Relaxed structures: Cu3In2AlO6

In Cu3In2AlO6, every Al atom was replaced by Sc or Ga. Each began in the structure of Cu3In2AlO6, and the atoms and the lattice relaxed within its symmetry.

Cu3In2AlO6 (C2/m), relaxed in r2SCAN:
{"group": "C2/m", "cell": {"a": 5.461, "b": 9.477, "c": 6.006, "beta": 107.88}, "sites": [["Al", "2c", 0, 0, 0.5], ["Cu", "2b", 0, 0.5, 0], ["Cu", "4g", 0, 0.1474, 0], ["In", "4h", 0, 0.3332, 0.5], ["O", "4i", 0.1383, 0.5, 0.3202], ["O", "8j", 0.0895, 0.1498, 0.3211]]}

Cu3In2ScO6 (C2/m), relaxed in r2SCAN:
{"group": "C2/m", "cell": {"a": 5.684, "b": 9.847, "c": 6.047, "beta": 108.23}, "sites": [["Cu", "2b", 0, 0.5, 0], ["Cu", "4g", 0, 0.1629, 0], ["In", "4h", 0, 0.3333, 0.5], ["O", "4i", 0.1128, 0.5, 0.3178], ["O", "8j", 0.1027, 0.1632, 0.3179], ["Sc", "2c", 0, 0, 0.5]]}

Cu3In2GaO6 (C2/m), relaxed in r2SCAN:
{"group": "C2/m", "cell": {"a": 5.527, "b": 9.58, "c": 6.043, "beta": 107.9}, "sites": [["Cu", "2b", 0, 0.5, 0], ["Cu", "4g", 0, 0.1507, 0], ["Ga", "2c", 0, 0, 0.5], ["In", "4h", 0, 0.3332, 0.5], ["O", "4i", 0.1279, 0.5, 0.3184], ["O", "8j", 0.0942, 0.1547, 0.3191]]}

Cu3In2GaO6 (C2/m), relaxed in PBEsol:
{"group": "C2/m", "cell": {"a": 5.53, "b": 9.586, "c": 6.03, "beta": 107.99}, "sites": [["Cu", "2b", 0, 0.5, 0], ["Cu", "4g", 0, 0.1506, 0], ["Ga", "2c", 0, 0, 0.5], ["In", "4h", 0, 0.3333, 0.5], ["O", "4i", 0.1275, 0.5, 0.3176], ["O", "8j", 0.0938, 0.1547, 0.3183]]}

Cu3In2ScO6 (C2/m), held on the lattice of Cu3In2AlO6, relaxed in r2SCAN:
{"group": "C2/m", "cell": {"a": 5.461, "b": 9.477, "c": 6.006, "beta": 107.88}, "sites": [["Cu", "2b", 0, 0.5, 0], ["Cu", "4g", 0, 0.1636, 0], ["In", "4h", 0, 0.3333, 0.5], ["O", "4i", 0.111, 0.5, 0.3137], ["O", "8j", 0.0998, 0.163, 0.3137], ["Sc", "2c", 0, 0, 0.5]]}

Cu3In2ScO6 (C2/m), held on the lattice of Cu3In2AlO6, relaxed in PBEsol:
{"group": "C2/m", "cell": {"a": 5.463, "b": 9.484, "c": 5.992, "beta": 107.95}, "sites": [["Cu", "2b", 0, 0.5, 0], ["Cu", "4g", 0, 0.1628, 0], ["In", "4h", 0, 0.3334, 0.5], ["O", "4i", 0.1118, 0.5, 0.3133], ["O", "8j", 0.0991, 0.1625, 0.3134], ["Sc", "2c", 0, 0, 0.5]]}
